Relaxed structures: Co3Al3Si

One point defect at a time was put into Co3Al3Si: Si vacancy; Si-on-Co antisite; Si interstitial. The perfect cell has 28 atoms. Its lattice was held, and the atoms relaxed.

Co3Al3Si (R-3m), spin-polarized, relaxed in r2SCAN+rVV10:
{"group": "R-3m", "cell": {"a": 7.81, "c": 4.902}, "sites": [["Al", "9e", 0, 0.5, 0], ["Co", "9d", 0, 0.5, 0.5], ["Si", "3a", 0, 0, 0]]}

A neutral Si vacancy in Co3Al3Si (R-3m), 28-atom cell, spin-polarized, relaxed in r2SCAN:
{"group": "R-3m", "cell": {"a": 7.823, "c": 19.651}, "sites": [["Al", "9d", 0, 0.5, 0.5], ["Al", "9e", 0, 0.5, 0], ["Al", "18h", 0.0057, 0.5029, 0.7482], ["Co", "18h", 0.002, 0.501, 0.126], ["Co", "18h", 0.0101, 0.505, 0.3766], ["Si", "3b", 0, 0, 0.5], ["Si", "6c", 0, 0, 0.2518]]}

A neutral Si vacancy in Co3Al3Si (R-3m), 28-atom cell, spin-polarized, relaxed in PBEsol:
{"group": "R-3m", "cell": {"a": 7.804, "c": 19.613}, "sites": [["Al", "9d", 0, 0.5, 0.5], ["Al", "9e", 0, 0.5, 0], ["Al", "18h", 0.011, 0.5055, 0.7481], ["Co", "18h", 0.003, 0.5015, 0.1259], ["Co", "18h", 0.0117, 0.5058, 0.3766], ["Si", "3b", 0, 0, 0.5], ["Si", "6c", 0, 0, 0.2508]]}

A neutral Si-on-Co antisite in Co3Al3Si (R-3m), 28-atom cell, spin-polarized, relaxed in r2SCAN:
{"group": "C2/m", "cell": {"a": 13.55, "b": 7.823, "c": 7.957, "beta": 124.59}, "sites": [["Al", "4i", 0.1258, 0.5, 0.3741], ["Al", "4i", 0.1259, 0, 0.8838], ["Al", "8j", 0.1251, 0.2605, 0.6264], ["Al", "8j", 0.1264, 0.2537, 0.1255], ["Co", "2b", 0, 0.5, 0], ["Co", "4e", 0.25, 0.25, 0], ["Co", "4f", 0.25, 0.25, 0.5], ["Co", "4i", 0.25, 0, 0.2473], ["Co", "8j", 0.0007, 0.25, 0.2492], ["Si", "2c", 0, 0, 0.5], ["Si", "4i", 0.1249, 0.5, 0.8772], ["Si", "4i", 0.1253, 0, 0.3563]]}

A neutral Si-on-Co antisite in Co3Al3Si (R-3m), 28-atom cell, spin-polarized, relaxed in PBEsol:
{"group": "C2/m", "cell": {"a": 13.518, "b": 7.804, "c": 7.94, "beta": 124.58}, "sites": [["Al", "4i", 0.1258, 0.5, 0.3845], ["Al", "4i", 0.126, 0, 0.8734], ["Al", "8j", 0.1248, 0.2386, 0.1262], ["Al", "8j", 0.1268, 0.2451, 0.6257], ["Co", "2c", 0, 0, 0.5], ["Co", "4e", 0.25, 0.25, 0], ["Co", "4f", 0.25, 0.25, 0.5], ["Co", "4i", 0.25, 0, 0.2528], ["Co", "8j", 0.0012, 0.2505, 0.7499], ["Si", "2b", 0, 0.5, 0], ["Si", "4i", 0.1246, 0.5, 0.8536], ["Si", "4i", 0.1247, 0, 0.3782]]}

A neutral Si-on-Co antisite in Co3Al3Si (R-3m), 28-atom cell, spin-polarized, relaxed in r2SCAN+rVV10:
{"group": "C2/m", "cell": {"a": 13.528, "b": 7.81, "c": 7.941, "beta": 124.6}, "sites": [["Al", "4i", 0.1258, 0.5, 0.3741], ["Al", "4i", 0.1259, 0, 0.8838], ["Al", "8j", 0.1251, 0.2605, 0.6264], ["Al", "8j", 0.1264, 0.2538, 0.1256], ["Co", "2b", 0, 0.5, 0], ["Co", "4e", 0.25, 0.25, 0], ["Co", "4f", 0.25, 0.25, 0.5], ["Co", "4i", 0.25, 0, 0.2474], ["Co", "8j", 0.0007, 0.25, 0.2493], ["Si", "2c", 0, 0, 0.5], ["Si", "4i", 0.125, 0.5, 0.8773], ["Si", "4i", 0.1253, 0, 0.3564]]}

A neutral Si interstitial in Co3Al3Si (R-3m), 28-atom cell, spin-polarized, relaxed in r2SCAN:
29
Lattice="-7.8233 0 0 3.9117 6.7752 0 -3.9117 -2.2584 -6.5503" pbc="T T T"
Co -5.859 -1.257 -5.686
Co -9.892 -1.194 -5.702
Co -7.93 2.33 -5.686
Si -7.89 -0.039 -4.978
Al -3.98 0.184 -5.018
Al -5.743 3.236 -5.018
Si -2.235 3.226 -5.029
Co -5.937 1.089 -4.129
Co -2.034 1.15 -4.142
Co -3.933 4.438 -4.142
Al -0.087 4.467 -4.126
Si -3.99 2.213 -3.285
Al -9.623 -1.039 -3.226
Al -6.162 -1.025 -3.202
Al -7.88 1.952 -3.202
Co -1.963 3.383 -2.58
Co -3.973 -0.118 -2.539
Co -6 3.394 -2.539
Al -5.85 1.139 -1.637
Al -2.095 1.13 -1.642
Al -3.98 4.396 -1.642
Si -0.071 4.476 -1.462
Co -0.071 2.222 -0.845
Co -2.023 5.603 -0.845
Co 1.893 5.61 -0.798
Si -7.867 -0.025 -0.287
Al -3.978 0.012 -0.044
Al -5.89 3.325 -0.044
Al -2.085 3.313 -0.043

A neutral Si interstitial in Co3Al3Si (R-3m), 28-atom cell, spin-polarized, relaxed in PBEsol:
29
Lattice="-7.8044 0 0 3.9022 6.7588 0 -3.9022 -2.2529 -6.5377" pbc="T T T"
Co -9.87 -1.192 -5.682
Co -5.849 -1.25 -5.668
Co -7.909 2.318 -5.668
Si -7.87 -0.038 -4.983
Al -3.97 0.2 -5.019
Al -5.714 3.22 -5.019
Si -2.241 3.212 -5.03
Co -5.921 1.087 -4.121
Co -2.026 1.148 -4.134
Co -3.921 4.43 -4.134
Al -0.086 4.456 -4.115
Si -3.981 2.208 -3.282
Al -9.581 -1.026 -3.206
Al -6.165 -1.011 -3.183
Al -7.861 1.925 -3.183
Co -1.959 3.375 -2.585
Co -3.964 -0.12 -2.542
Co -5.988 3.386 -2.542
Al -5.826 1.142 -1.629
Al -2.102 1.134 -1.634
Al -3.971 4.372 -1.634
Si -0.07 4.465 -1.432
Co -0.071 2.215 -0.844
Co -2.02 5.59 -0.844
Co 1.891 5.598 -0.792
Si -7.85 -0.026 -0.314
Al -3.97 0.012 -0.046
Al -5.877 3.314 -0.046
Al -2.079 3.306 -0.045

A neutral Si interstitial in Co3Al3Si (R-3m), 28-atom cell, spin-polarized, relaxed in r2SCAN+rVV10:
29
Lattice="-7.8101 0 0 3.9051 6.7638 0 -3.9051 -2.2546 -6.5362" pbc="T T T"
Co -5.849 -1.254 -5.673
Co -9.877 -1.193 -5.689
Co -7.916 2.325 -5.673
Si -7.877 -0.039 -4.969
Al -3.974 0.186 -5.008
Al -5.731 3.23 -5.008
Si -2.233 3.22 -5.019
Co -5.927 1.087 -4.12
Co -2.03 1.147 -4.133
Co -3.927 4.432 -4.133
Al -0.086 4.459 -4.118
Si -3.983 2.21 -3.277
Al -9.605 -1.036 -3.217
Al -6.153 -1.023 -3.194
Al -7.867 1.947 -3.194
Co -1.96 3.378 -2.575
Co -3.966 -0.118 -2.534
Co -5.99 3.388 -2.534
Al -5.84 1.138 -1.633
Al -2.092 1.129 -1.638
Al -3.974 4.387 -1.638
Si -0.071 4.468 -1.456
Co -0.071 2.218 -0.843
Co -2.019 5.593 -0.843
Co 1.89 5.6 -0.797
Si -7.854 -0.025 -0.289
Al -3.971 0.013 -0.045
Al -5.88 3.318 -0.045
Al -2.082 3.307 -0.043
